Relaxed structures: SrTiO3

One point defect at a time was put into SrTiO3: O vacancy; O interstitial. The perfect cell has 40 atoms. Its lattice was held, and the atoms relaxed.

A neutral O interstitial in SrTiO3 (Pm-3m), 40-atom cell, spin-polarized, relaxed in PBE (VASP):
{"group": "P4/mmm", "cell": {"a": 7.882, "c": 7.882}, "sites": [["O", "1a", 0, 0, 0], ["O", "4l", 0, 0.2855, 0], ["O", "4m", 0, 0.2528, 0.5], ["O", "4n", 0.2609, 0.5, 0], ["O", "4o", 0.2518, 0.5, 0.5], ["O", "8r", 0.249, 0.249, 0.2504], ["Sr", "2g", 0, 0, 0.2895], ["Sr", "2h", 0.5, 0.5, 0.2432], ["Sr", "4i", 0, 0.5, 0.2502], ["Ti", "4j", 0.2508, 0.2508, 0], ["Ti", "4k", 0.2534, 0.2534, 0.5]]}
